Relaxed structures: Cd2HgZn2S5

Films of Cd2HgZn2S5 with (010) faces were cut to different thicknesses. Each has the bulk's composition, and bare surfaces. Indices refer to the conventional cell of the ordered crystal (Cm). The in-plane lattice was held at the bulk's, and all atoms relaxed.

Cd2HgZn2S5 (Cm), relaxed in HSE06:
{"group": "Cm", "cell": {"a": 13.341, "b": 4.017, "c": 9.905, "beta": 119.08}, "sites": [["Cd", "2a", 0.2913, 0.5, 0.1858], ["Cd", "2a", 0.4092, 0, 0.6155], ["Hg", "2a", 0.1015, 0.5, 0.4025], ["S", "2a", 0.1163, 0.5, 0.6689], ["S", "2a", 0.1811, 0, 0.0267], ["S", "2a", 0.3077, 0.5, 0.4513], ["S", "2a", 0.3987, 0, 0.8654], ["S", "2a", 0.4964, 0.5, 0.234], ["Zn", "2a", 0.2039, 0, 0.8044], ["Zn", "2a", 0.4938, 0.5, 0.9954]]}

Cd2HgZn2S5 (Cm), relaxed in r2SCAN+D3(BJ)-ATM:
{"group": "Cm", "cell": {"a": 13.228, "b": 3.978, "c": 9.854, "beta": 118.86}, "sites": [["Cd", "2a", 0.2905, 0.5, 0.1847], ["Cd", "2a", 0.4101, 0, 0.6174], ["Hg", "2a", 0.1013, 0.5, 0.4035], ["S", "2a", 0.1181, 0.5, 0.6711], ["S", "2a", 0.1793, 0, 0.0244], ["S", "2a", 0.309, 0.5, 0.4512], ["S", "2a", 0.3985, 0, 0.8665], ["S", "2a", 0.4959, 0.5, 0.2316], ["Zn", "2a", 0.2042, 0, 0.8051], ["Zn", "2a", 0.4931, 0.5, 0.9944]]}

The (010) surface of Cd2HgZn2S5 (Cm), 4.0 Å film, relaxed in HSE06:
20
Lattice="12.1664 0.006 0 -2.8063 9.4956 0 0 0 14.9836" pbc="T T F"
S 1.128 8.157 6.083
S 5.261 2.631 6.268
S -0.205 4.29 6.306
S 10.558 0.371 6.522
S 6.379 6.287 6.573
Cd 3.57 0.943 6.931
Hg -0.557 6.619 7.083
Zn 4.861 4.685 7.16
Cd 10.336 2.714 7.29
Zn 6.171 8.438 7.317
Zn 1.491 3.687 7.666
Cd 2.85 7.459 7.693
Zn -2.625 9.43 7.824
Hg 6.929 1.874 7.901
Cd 8.25 5.693 8.053
S 1.699 1.536 8.411
S 3.071 5.116 8.462
S 9.941 7.382 8.716
S 4.475 9.041 8.678
S 8.615 3.412 8.9

The (010) surface of Cd2HgZn2S5 (Cm), 4.0 Å film, relaxed in PBEsol:
20
Lattice="12.0333 -0.0001 0 -2.7803 9.3985 0 0 0 14.9836" pbc="T T F"
S 1.102 8.076 6.081
S 5.189 2.615 6.234
S -0.196 4.242 6.319
S 10.452 0.354 6.512
S 6.308 6.217 6.537
Cd 3.532 0.937 6.959
Hg -0.56 6.551 7.126
Zn 4.806 4.64 7.157
Cd 10.223 2.672 7.314
Zn 6.105 8.338 7.312
Zn 1.478 3.639 7.672
Cd 2.816 7.371 7.67
Zn -2.601 9.339 7.826
Hg 6.847 1.852 7.857
Cd 8.158 5.636 8.025
S 1.682 1.518 8.447
S 3.045 5.053 8.472
S 9.815 7.314 8.75
S 4.43 8.941 8.665
S 8.509 3.377 8.903

The (010) surface of Cd2HgZn2S5 (Cm), 4.0 Å film, relaxed in r2SCAN:
20
Lattice="12.1394 -0.0136 0 -2.8154 9.4775 0 0 0 14.9836" pbc="T T F"
S 1.114 8.14 6.077
S 5.233 2.638 6.244
S -0.197 4.278 6.309
S 10.537 0.338 6.523
S 6.342 6.266 6.567
Cd 3.563 0.937 6.947
Hg -0.571 6.603 7.117
Zn 4.84 4.669 7.162
Cd 10.318 2.681 7.309
Zn 6.147 8.401 7.322
Zn 1.485 3.669 7.661
Cd 2.84 7.427 7.675
Zn -2.637 9.414 7.821
Hg 6.906 1.857 7.867
Cd 8.225 5.669 8.037
S 1.68 1.534 8.417
S 3.059 5.084 8.461
S 9.895 7.37 8.74
S 4.465 9.01 8.675
S 8.591 3.394 8.907

The (010) surface of Cd2HgZn2S5 (Cm), 4.0 Å film, relaxed in r2SCAN+D3(BJ)-ATM:
20
Lattice="12.095 -0.028 0 -2.8164 9.4459 0 0 0 14.9836" pbc="T T F"
S 1.098 8.105 6.069
S 5.211 2.624 6.229
S -0.197 4.263 6.303
S 10.504 0.326 6.513
S 6.316 6.236 6.553
Cd 3.544 0.928 6.945
Hg -0.585 6.577 7.126
Zn 4.816 4.646 7.159
Cd 10.275 2.66 7.312
Zn 6.115 8.364 7.32
Zn 1.476 3.655 7.664
Cd 2.819 7.397 7.671
Zn -2.64 9.383 7.825
Hg 6.87 1.84 7.858
Cd 8.184 5.637 8.038
S 1.677 1.527 8.43
S 3.049 5.063 8.471
S 4.442 8.972 8.68
S 9.85 7.333 8.755
S 8.554 3.368 8.915

The (010) surface of Cd2HgZn2S5 (Cm), 6.0 Å film, relaxed in HSE06:
30
Lattice="12.1664 0.006 0 -2.8063 9.4956 0 0 0 16.9672" pbc="T T F"
S 5.255 2.619 6.29
S 1.325 8.175 6.274
S 0.101 4.171 6.421
S 6.432 6.248 6.378
S 10.785 0.252 6.458
Cd 3.461 0.993 6.762
Cd 10.373 2.647 6.798
Hg -0.423 6.538 6.789
Zn 4.802 4.763 6.893
Zn 6.186 8.433 6.922
S 1.691 1.465 8.484
Hg 6.454 2.099 8.484
S 8.673 3.404 8.484
Zn 1.175 3.789 8.484
S 3.163 5.17 8.484
Cd 7.84 5.812 8.484
S 9.954 7.23 8.484
Cd 2.532 7.679 8.484
S 4.624 9.126 8.484
Zn 9.165 9.455 8.484
Zn 6.186 8.433 10.046
Zn 4.802 4.763 10.074
Cd 3.461 0.993 10.206
Cd 10.373 2.647 10.17
Hg -0.423 6.538 10.178
S 10.785 0.252 10.509
S 0.101 4.171 10.547
S 6.432 6.248 10.589
S 5.255 2.619 10.678
S 1.325 8.175 10.693

The (010) surface of Cd2HgZn2S5 (Cm), 6.0 Å film, relaxed in PBEsol:
30
Lattice="12.0333 -0.0001 0 -2.7803 9.3985 0 0 0 16.9672" pbc="T T F"
S 5.203 2.602 6.277
S 1.326 8.085 6.271
S 0.122 4.117 6.427
S 6.351 6.184 6.377
S 10.675 0.229 6.465
Cd 3.446 0.975 6.814
Hg -0.417 6.466 6.841
Cd 10.276 2.605 6.853
Zn 4.751 4.71 6.938
Zn 6.119 8.338 6.974
S 1.655 1.447 8.484
Hg 6.345 2.089 8.484
S 8.56 3.38 8.484
Zn 1.15 3.745 8.484
S 3.109 5.11 8.484
Cd 7.717 5.762 8.484
S 9.818 7.164 8.484
Cd 2.48 7.597 8.484
S 4.551 9.041 8.484
Zn 9.041 9.365 8.484
Zn 4.751 4.71 10.029
Zn 6.119 8.338 9.994
Cd 10.276 2.605 10.114
Hg -0.417 6.466 10.126
Cd 3.446 0.975 10.153
S 10.675 0.229 10.502
S 0.122 4.117 10.54
S 6.351 6.184 10.59
S 5.203 2.602 10.69
S 1.326 8.085 10.696

The (010) surface of Cd2HgZn2S5 (Cm), 6.0 Å film, relaxed in r2SCAN:
30
Lattice="12.1394 -0.0136 0 -2.8154 9.4775 0 0 0 16.9672" pbc="T T F"
S 5.23 2.628 6.269
S 1.33 8.159 6.266
S 0.118 4.144 6.426
S 6.387 6.232 6.378
S 10.766 0.216 6.465
Cd 3.456 0.984 6.781
Cd 10.355 2.61 6.826
Hg -0.414 6.513 6.813
Zn 4.78 4.749 6.916
Zn 6.164 8.399 6.952
S 1.668 1.454 8.484
Hg 6.392 2.105 8.484
S 8.64 3.393 8.484
Zn 1.167 3.767 8.484
S 3.141 5.143 8.484
Cd 7.795 5.796 8.484
S 9.912 7.209 8.484
Cd 2.516 7.657 8.484
S 4.605 9.11 8.484
Zn 9.121 9.415 8.484
Zn 6.164 8.399 10.015
Cd 10.355 2.61 10.141
Zn 4.78 4.749 10.052
Cd 3.456 0.984 10.186
Hg -0.414 6.513 10.154
S 10.766 0.216 10.502
S 0.118 4.144 10.541
S 6.387 6.232 10.59
S 5.23 2.628 10.698
S 1.33 8.159 10.701

The (010) surface of Cd2HgZn2S5 (Cm), 6.0 Å film, relaxed in r2SCAN+D3(BJ)-ATM:
30
Lattice="12.095 -0.028 0 -2.8164 9.4459 0 0 0 16.9672" pbc="T T F"
S 5.213 2.609 6.264
S 1.324 8.122 6.264
S 0.121 4.127 6.425
S 6.358 6.203 6.374
S 10.733 0.203 6.463
Cd 3.439 0.971 6.782
Cd 10.309 2.591 6.829
Hg -0.428 6.489 6.819
Zn 4.755 4.723 6.915
Zn 6.129 8.363 6.954
S 1.662 1.447 8.484
Hg 6.354 2.089 8.484
S 8.601 3.373 8.484
Zn 1.158 3.753 8.484
S 3.125 5.119 8.484
Cd 7.751 5.768 8.484
S 9.865 7.174 8.484
Cd 2.496 7.624 8.484
S 4.577 9.077 8.484
Zn 9.074 9.375 8.484
Zn 6.129 8.363 10.014
Cd 10.309 2.591 10.138
Zn 4.755 4.723 10.053
Hg -0.428 6.489 10.148
Cd 3.439 0.971 10.185
S 10.733 0.203 10.504
S 0.121 4.127 10.543
S 6.358 6.203 10.594
S 5.213 2.609 10.703
S 1.324 8.122 10.704

The (010) surface of Cd2HgZn2S5 (Cm), 7.9 Å film, relaxed in HSE06:
40
Lattice="12.1664 0.006 0 -2.8063 9.4956 0 0 0 18.9509" pbc="T T F"
S 5.223 2.611 6.206
S 1.277 8.148 6.211
S 6.401 6.247 6.327
S 10.782 0.272 6.438
S 0.125 4.243 6.401
Cd 3.499 0.951 6.865
Cd 10.48 2.667 6.913
Zn 4.845 4.721 6.983
Hg -0.484 6.573 6.964
Zn 6.247 8.41 7.013
Hg 6.675 1.946 8.105
Cd 7.892 5.781 8.291
Cd 2.599 7.591 8.267
Zn 1.263 3.808 8.371
Zn 9.235 9.488 8.371
S 1.728 1.483 8.527
S 8.726 3.399 8.525
S 3.24 5.128 8.569
S 9.932 7.256 8.583
S 4.678 9.047 8.561
S 10.726 0.383 10.382
S 5.252 2.506 10.368
S -0.002 4.296 10.39
S 6.408 6.234 10.424
S 1.24 8.144 10.426
Zn 4.555 4.737 10.58
Zn 5.943 8.559 10.58
Cd 3.212 1.031 10.659
Cd 10.085 2.847 10.684
Hg -0.811 6.691 10.846
Zn 1.566 3.659 11.938
Hg 7.002 1.828 11.987
Cd 2.994 7.411 12.037
Zn -2.641 9.466 11.968
Cd 8.179 5.702 12.086
S 3.296 5.016 12.513
S 4.805 8.994 12.55
S 1.721 1.496 12.624
S 8.764 3.403 12.74
S 9.903 7.362 12.745

The (010) surface of Cd2HgZn2S5 (Cm), 7.9 Å film, relaxed in PBEsol:
40
Lattice="12.0333 -0.0001 0 -2.7803 9.3985 0 0 0 18.9509" pbc="T T F"
S 5.162 2.596 6.21
S 1.274 8.067 6.222
S 6.318 6.183 6.332
S 0.144 4.188 6.418
S 10.672 0.249 6.456
Cd 3.484 0.939 6.937
Cd 10.385 2.621 6.985
Zn 4.798 4.67 7.032
Hg -0.464 6.497 7.021
Zn 6.184 8.311 7.07
Hg 6.577 1.924 8.126
Cd 7.783 5.726 8.294
Cd 2.558 7.509 8.278
Zn 1.242 3.767 8.386
Zn 9.117 9.393 8.386
S 1.694 1.469 8.548
S 8.621 3.369 8.543
S 3.195 5.068 8.588
S 9.808 7.186 8.6
S 4.62 8.95 8.584
S 10.602 0.369 10.363
S 5.182 2.487 10.351
S -0.006 4.251 10.367
S 6.32 6.168 10.402
S 1.214 8.069 10.408
Zn 4.491 4.693 10.565
Zn 5.868 8.466 10.565
Cd 3.157 1.027 10.657
Cd 9.965 2.81 10.673
Hg -0.83 6.623 10.824
Hg 6.942 1.798 11.93
Zn 1.558 3.612 11.881
Zn -2.609 9.369 11.919
Cd 8.111 5.638 12.014
Cd 2.978 7.32 11.966
S 3.266 4.948 12.494
S 4.77 8.887 12.533
S 1.691 1.484 12.619
S 8.681 3.368 12.729
S 9.788 7.295 12.74

The (010) surface of Cd2HgZn2S5 (Cm), 7.9 Å film, relaxed in r2SCAN:
40
Lattice="12.1394 -0.0136 0 -2.8154 9.4775 0 0 0 18.9509" pbc="T T F"
S 5.188 2.621 6.189
S 1.271 8.13 6.205
S 6.354 6.231 6.328
S 0.146 4.231 6.407
S 10.76 0.238 6.454
Cd 3.497 0.939 6.899
Cd 10.479 2.634 6.954
Zn 4.828 4.706 7.006
Hg -0.49 6.554 7.015
Zn 6.227 8.373 7.047
Hg 6.653 1.92 8.066
Cd 7.851 5.76 8.288
Cd 2.58 7.564 8.263
Zn 1.26 3.795 8.372
Zn 9.192 9.45 8.379
S 1.702 1.48 8.534
S 8.702 3.385 8.534
S 3.224 5.102 8.577
S 9.886 7.236 8.61
S 4.664 9.016 8.577
S 5.224 2.504 10.341
S 10.702 0.357 10.374
S 0.002 4.284 10.374
S 6.364 6.212 10.417
S 1.225 8.13 10.417
Zn 4.53 4.718 10.572
Zn 5.922 8.527 10.579
Cd 3.189 1.028 10.662
Cd 10.057 2.818 10.688
Hg -0.824 6.665 10.885
Hg 6.987 1.808 11.936
Zn 1.565 3.641 11.903
Zn -2.65 9.452 11.945
Cd 3.001 7.38 11.997
Cd 8.159 5.671 12.052
S 3.282 4.983 12.497
S 4.808 8.963 12.544
S 1.692 1.499 12.623
S 8.748 3.384 12.746
S 9.85 7.353 12.762

The (010) surface of Cd2HgZn2S5 (Cm), 7.9 Å film, relaxed in r2SCAN+D3(BJ)-ATM:
40
Lattice="12.095 -0.028 0 -2.8164 9.4459 0 0 0 18.9509" pbc="T T F"
S 5.163 2.605 6.183
S 1.256 8.095 6.207
S 6.326 6.201 6.326
S 0.148 4.218 6.408
S 10.728 0.223 6.455
Cd 3.479 0.928 6.911
Cd 10.44 2.613 6.968
Zn 4.802 4.682 7.011
Hg -0.504 6.527 7.036
Zn 6.194 8.335 7.055
Hg 6.625 1.901 8.055
Cd 7.813 5.729 8.288
Cd 2.559 7.532 8.262
Zn 1.252 3.781 8.374
Zn 9.147 9.405 8.383
S 1.694 1.475 8.544
S 8.666 3.363 8.54
S 3.208 5.082 8.582
S 9.841 7.199 8.628
S 4.636 8.979 8.582
S 5.201 2.49 10.323
S 10.663 0.345 10.369
S -0.003 4.27 10.369
S 6.334 6.184 10.407
S 1.21 8.1 10.411
Zn 4.508 4.696 10.568
Zn 5.891 8.49 10.577
Cd 3.173 1.02 10.663
Cd 10.015 2.796 10.688
Hg -0.83 6.638 10.896
Hg 6.952 1.79 11.915
Zn 1.555 3.626 11.895
Zn -2.653 9.419 11.94
Cd 8.118 5.637 12.04
Cd 2.984 7.35 11.983
S 3.272 4.96 12.496
S 4.788 8.927 12.543
S 1.686 1.492 12.625
S 8.712 3.358 12.744
S 9.802 7.314 12.768
